Relaxed structures: CrGaO3

One point defect at a time was put into CrGaO3: Ga-on-Cr antisite; F interstitial. The perfect cell has 40 atoms. Its lattice was held, and the atoms relaxed.

CrGaO3 (R32), spin-polarized, relaxed in PBEsol (VASP):
{"group": "R32", "cell": {"a": 4.997, "c": 13.337}, "sites": [["Cr", "6c", 0, 0, 0.099], ["Ga", "6c", 0, 0, 0.3967], ["O", "9d", 0, 0.6954, 0], ["O", "9e", 0, 0.3072, 0.5]]}

A neutral Ga-on-Cr antisite in CrGaO3 (R32), 40-atom cell, spin-polarized, relaxed in PBEsol (VASP):
{"group": "R3", "cell": {"a": 9.994, "c": 13.337}, "sites": [["Cr", "3a", 0, 0, 0.8992], ["Cr", "9b", 0.1665, 0.3333, 0.4321], ["Cr", "9b", 0.1671, 0.3347, 0.235], ["Ga", "3a", 0, 0, 0.109], ["Ga", "3a", 0, 0, 0.397], ["Ga", "3a", 0, 0, 0.6035], ["Ga", "9b", 0.0022, 0.5005, 0.6035], ["Ga", "9b", 0.1672, 0.8326, 0.7292], ["O", "9b", 0.0004, 0.6524, 0.9998], ["O", "9b", 0.0004, 0.8467, 0.5001], ["O", "9b", 0.0133, 0.3341, 0.8328], ["O", "9b", 0.0134, 0.833, 0.8323], ["O", "9b", 0.0139, 0.1808, 0.333], ["O", "9b", 0.1512, 0.0007, 0.9992], ["O", "9b", 0.1648, 0.6799, 0.8336], ["O", "9b", 0.1665, 0.4859, 0.3333]]}

A neutral F interstitial in CrGaO3 (R32), 40-atom cell, spin-polarized, relaxed in PBEsol (VASP):
{"group": "R3", "cell": {"a": 9.994, "c": 13.337}, "sites": [["Cr", "3a", 0, 0, 0.1089], ["Cr", "3a", 0, 0, 0.9018], ["Cr", "9b", 0.1643, 0.3346, 0.2337], ["Cr", "9b", 0.1653, 0.3354, 0.4342], ["F", "3a", 0, 0, 0.2435], ["Ga", "3a", 0, 0, 0.3943], ["Ga", "3a", 0, 0, 0.6011], ["Ga", "9b", 0.0029, 0.5046, 0.3948], ["Ga", "9b", 0.0053, 0.5038, 0.605], ["O", "9b", 0.0007, 0.6475, 0.997], ["O", "9b", 0.0009, 0.8469, 0.4998], ["O", "9b", 0.002, 0.3527, 0.5027], ["O", "9b", 0.01, 0.1922, 0.3406], ["O", "9b", 0.0121, 0.8343, 0.8347], ["O", "9b", 0.1487, 0.0023, 0.0035], ["O", "9b", 0.1492, 0.6726, 0.8201], ["O", "9b", 0.1673, 0.4877, 0.3333]]}
